Computed properties of ZrZnInAl (Pmmm)

The starting structure is a calculated one from the Alexandria database (agm005214875).

Our DFT code relaxed the cell in r2SCAN, with our DFT code's soft PAW datasets, plane waves to 500 eV, Gaussian smearing of 0.1 eV. A copy was also relaxed with the hybrid HSE06 (our DFT code).

Computing times, on virtual CPUs of a shared AMD EPYC server
Method | k-points | One run
r2SCAN (our DFT code) | 9×9×9 | 39 s on 1 CPU
r2SCAN+SOC (our DFT code) | 9×9×9 | 84 s on 1 CPU
MS-B86bl (VASP) | 9×9×9 | not given
HSE12s (our DFT code) | 7×7×7 | 53 s on 2 CPUs
HSE06 (our DFT code) | 7×7×7 | 46 s on 2 CPUs
One run is the wall time to compute the 4-atom cell from scratch, at fixed geometry with those k-points, plus any analysis of its bands, orbitals and charges, which differs between methods.

The plasma energy is the unscreened one, from the bands' slopes on the Fermi surface, which was sampled on a fine grid of its own, and not on the k-mesh. It is not the plasmon's energy, which is shifted by transitions between bands. Among metals that have been measured, Drude fits to optical data mostly come within 10% of such values for simple and noble metals. They are up to about 40% lower for transition metals and their compounds, and lower still for strongly correlated ones. The mean over directions is a root mean square. The resistivity is only the part that phonons cause in a perfect, ordered crystal, by the Boltzmann equation with harmonic phonons and no thermal expansion. In tests, half of 74 compounds measured 1.1 to 2 times r2SCAN's value, or 1.2 to 2.1 times PBEsol's, in part from their defects. A quarter measured more, carbides often several times as much, and a few about a third less than was computed. The mean over directions is the inverse of the mean conductivity, and is near a polycrystal's value. HSE06 tends to make a metal's bands too wide and its moments too large, so a GGA is often nearer to measurement.

Formation energy (eV/atom): r2SCAN gives −0.411, HSE06 gives −0.417
Volume per atom (Å³): r2SCAN gives 18.34, HSE06 gives 18.44
Resistivity from phonons at 300 K (mean over directions), in μΩ cm: r2SCAN gives 7.7
Drude plasma energy (mean over directions), in eV: r2SCAN gives 5.40

It has no band gap in r2SCAN. It has none in HSE12s or HSE06 either.

At 0 K, r2SCAN finds no imaginary vibration in a supercell of 108 atoms.

{"space_group": "Pmmm (No. 47)", "abc_angstrom": [4.131, 4.171, 4.257], "angles": [90, 90, 90], "sites": [["Al", "1f", 0.5, 0.5, 0], ["Zn", "1d", 0.5, 0, 0.5], ["Zr", "1a", 0, 0, 0], ["In", "1g", 0, 0.5, 0.5]]}